Trigonal MgSn2SSe2 from first principles

This crystal was built from PbSn2SSe2 (P3m1; itself made from PbSn2Se3 by substitution) by replacing Pb by Ge, then replacing Ge by Mg.

Structure relaxed by r2SCAN in our DFT code. Also run on that structure: the hybrid HSE06 (VASP). Relaxed separately: PBEsol (our DFT code) and the machine-learned potential PET-MAD-S 1.6.

Computing times, on virtual CPUs of a shared Intel Xeon (Granite Rapids) server
Method | k-points | One run
r2SCAN (our DFT code) | 10×10×4 | 2.2 min on 1 CPU
PBEsol (our DFT code) | 10×10×4 | 70 s on 1 CPU
r2SCAN+SOC (our DFT code) | 10×10×4 | 6.5 min on 2 CPUs
HSE06 (VASP) | 6×6×2 | not given
PET-MAD-S 1.6 | n/a | under 1 s on 1 CPU
One run is the wall time to compute the 6-atom cell from scratch, at fixed geometry with those k-points, plus any analysis of its bands, orbitals and charges, which differs between methods.

The formation energy's elemental references include the S8 molecule. The density of states is a broadened average over interpolated bands, and can be 20% or more from the value at the Fermi level itself.

The crystal is trigonal, P3m1 (No. 156), with a = 4.072 Å, c = 10.216 Å. Its sites are S 1b (1/3, 2/3, 0.8661); Se 1c (2/3, 1/3, 0.1477), 1a (0, 0, 0.5092); Sn 1b (1/3, 2/3, 0.3185), 1c (2/3, 1/3, 0.6767); Mg 1a (0, 0, 0.9817).

At 0 K, PBEsol finds no imaginary vibration at the zone centre.

Property | Method and value
Band gap (eV) | r2SCAN gives 0.07, HSE06 gives 0.23, PBEsol gives 0.00
Formation energy (eV/atom) | r2SCAN gives −0.730, PBEsol gives −0.700, PET-MAD-S 1.6 gives −0.755
Volume per atom (Å³) | r2SCAN gives 24.45, PBEsol gives 23.65, PET-MAD-S 1.6 gives 24.32
Bulk modulus (GPa) | r2SCAN gives 41, PBEsol gives 59, PET-MAD-S 1.6 gives 48
Density of states at E_F (states/eV per atom) | PBEsol gives 0.04
Shear modulus (GPa) | r2SCAN gives 22, PBEsol gives 29, PET-MAD-S 1.6 gives 25
Debye temperature from elasticity (K) | r2SCAN gives 238, PBEsol gives 271, PET-MAD-S 1.6 gives 250
Highest phonon at Γ (cm⁻¹) | PBEsol gives 236, PET-MAD-S 1.6 gives 247